MgPbC2N4 (C2/m)

This crystal was built from MgSnC2N4 (C2/m; itself made from SnCN2 by substitution) by replacing Sn by Pb.

We optimised the atoms and lattice with plane-wave PBE in VASP, keeping the symmetry. We then ran the hybrid HSE06@PBE (GPAW) on the result. For comparison we relaxed it with the machine-learned potential PET-OMAD-S.

Computing times, on virtual CPUs of a shared server
Method | k-points | One run
PBE (VASP) | 8×8×4 | not given
HSE06@PBE (GPAW) | 4×4×2 | 2.8 min on 2 CPUs
PET-OMAD-S | n/a | under 1 s on 1 CPU
One run is the wall time to compute the 8-atom cell from scratch, at fixed geometry with those k-points, plus any analysis of its bands, orbitals and charges, which differs between methods.

Spin-orbit coupling is left out of the properties listed below, though the crystal holds Pb. The formation energy's elemental references include diamond-cubic C.

Monoclinic, C2/m (No. 12), with a = 10.007 Å, b = 3.559 Å, c = 6.513 Å, β = 101.6°
C 4i (0.2443, 0, 0.706)
N 4i (0.1182, 0, 0.676), 4i (0.6297, 0, 0.265)
Mg 2d (0, 1/2, 1/2)
Pb 2a (0, 0, 0)

Mg has 6 N at 2.20 to 2.31 Å; Pb has 6 N at 2.62 to 2.63 Å.

Band gap (eV): PBE gives 0.98, HSE06@PBE gives 1.60
Formation energy (eV/atom): PBE gives −0.255, PET-OMAD-S gives −0.268
Volume per atom (Å³): PBE gives 14.20, PET-OMAD-S gives 13.65
Bulk modulus (GPa): PET-OMAD-S gives 71
Harmonic-mean electron mass (m_e): PBE gives 0.435
Harmonic-mean hole mass (m_e): PBE gives 0.44

In PBE the gap is indirect; the valence edge is mainly N p; the conduction edge is mainly Pb p.

At 0 K, PET-OMAD-S finds no imaginary vibration in a supercell of 64 atoms.